Cubic Be5Zn from first principles

This crystal was derived from Be5Pd (F-43m) by replacing Pd by Zn.

We optimised the atoms and lattice with plane-wave r2SCAN in our DFT code, keeping the symmetry. For comparison we relaxed it with the hybrid HSE06 (our DFT code).

Computing times, on virtual CPUs of a shared AMD EPYC server
Method | k-points | One run
r2SCAN (our DFT code) | 11×11×11 | 11 s on 1 CPU
OFR2 (VASP) | 11×11×11 | not given
TPSS (VASP) | 11×11×11 | not given
HSE06 (our DFT code) | 9×9×9 | 33 s on 2 CPUs
One run is the wall time to compute the 6-atom cell from scratch, at fixed geometry with those k-points, plus any analysis of its bands, orbitals and charges, which differs between methods.

The plasma energy is the unscreened one, from the bands' slopes on the Fermi surface, which was sampled on a fine grid of its own, and not on the k-mesh. It is not the plasmon's energy, which is shifted by transitions between bands. Among metals that have been measured, Drude fits to optical data mostly come within 10% of such values for simple and noble metals. They are up to about 40% lower for transition metals and their compounds, and lower still for strongly correlated ones. The resistivity is only the part that phonons cause in a perfect, ordered crystal, by the Boltzmann equation with harmonic phonons and no thermal expansion. In tests, half of 74 compounds measured 1.1 to 2 times r2SCAN's value, or 1.2 to 2.1 times PBEsol's, in part from their defects. A quarter measured more, carbides often several times as much, and a few about a third less than was computed. HSE06 tends to make a metal's bands too wide and its moments too large, so a GGA is often nearer to measurement.

The crystal is cubic (F-43m). Its primitive cell in extended XYZ format, in Å:
6
Lattice="0 2.9981 2.9981 2.9981 0 2.9981 2.9981 2.9981 0" pbc="T T T"
Be 4.497 4.497 4.497
Be 3.744 2.252 3.744
Be 3.744 3.744 2.252
Be 2.252 2.252 2.252
Be 2.252 3.744 3.744
Zn 0 0 0

At 0 K, r2SCAN finds no imaginary vibration in a supercell of 384 atoms. In r2SCAN it is unstable against its elements.

Property | Method and value
Formation energy (eV/atom) | r2SCAN gives 0.059, HSE06 gives 0.079
Volume per atom (Å³) | r2SCAN gives 8.98, HSE06 gives 9.05
Resistivity from phonons at 300 K (mean over directions), in μΩ cm | r2SCAN gives 9.84
Drude plasma energy (mean over directions), in eV | r2SCAN gives 5.12

It has no band gap in r2SCAN, and the states at the Fermi level are mainly Be p. It has none in HSE06 either.